Relaxed structures: MnOsPtGa

A uniaxial stress strained MnOsPtGa along [0001]. Positive strain is tensile. Indices refer to the conventional cell of the ordered crystal (R3m). On the cubic axes of the simpler crystal in which Mn and Ga aren't told apart, [0001] is of the type <111>. The atoms and the rest of the lattice relaxed, so that the only stress is the imposed one.

MnOsPtGa (R3m), +1.5% uniaxial strain along [0001], spin-polarized, relaxed in PBE (VASP):
{"group": "R3m", "cell": {"a": 4.305, "c": 10.784}, "sites": [["Ga", "3a", 0, 0, 0.9999], ["Mn", "3a", 0, 0, 0.4995], ["Os", "3a", 0, 0, 0.2517], ["Pt", "3a", 0, 0, 0.7489]]}

MnOsPtGa (R3m), +3% uniaxial strain along [0001], spin-polarized, relaxed in PBE (VASP):
{"group": "R3m", "cell": {"a": 4.288, "c": 10.943}, "sites": [["Ga", "3a", 0, 0, 0.9999], ["Mn", "3a", 0, 0, 0.4998], ["Os", "3a", 0, 0, 0.252], ["Pt", "3a", 0, 0, 0.7484]]}

MnOsPtGa (R3m), +4.5% uniaxial strain along [0001], spin-polarized, relaxed in PBE (VASP):
{"group": "R3m", "cell": {"a": 4.272, "c": 11.103}, "sites": [["Ga", "3a", 0, 0, 0.9999], ["Mn", "3a", 0, 0, 0.5], ["Os", "3a", 0, 0, 0.2522], ["Pt", "3a", 0, 0, 0.7479]]}

MnOsPtGa (R3m), +4.5% uniaxial strain along [0001], other dimensions held, spin-polarized, relaxed in PBE (VASP):
{"group": "R3m", "cell": {"a": 4.322, "c": 11.103}, "sites": [["Ga", "3a", 0, 0, 0.9998], ["Mn", "3a", 0, 0, 0.4998], ["Os", "3a", 0, 0, 0.2524], ["Pt", "3a", 0, 0, 0.748]]}
